Relaxed structures: SiGe

The crystal structure of SiGe was changed from R-3m to wurtzite, zinc blende or NiAs type. The composition was held, and the atoms and the lattice relaxed within each structure's symmetry.

SiGe (P63/mmc), unstable to distortion according to a learned potential, relaxed in LDA (GPAW):
{"group": "P6_3/mmc", "cell": {"a": 3.728, "c": 5.774}, "sites": [["Ge", "2c", "1/3", "2/3", 0.25], ["Si", "2a", 0, 0, 0]]}
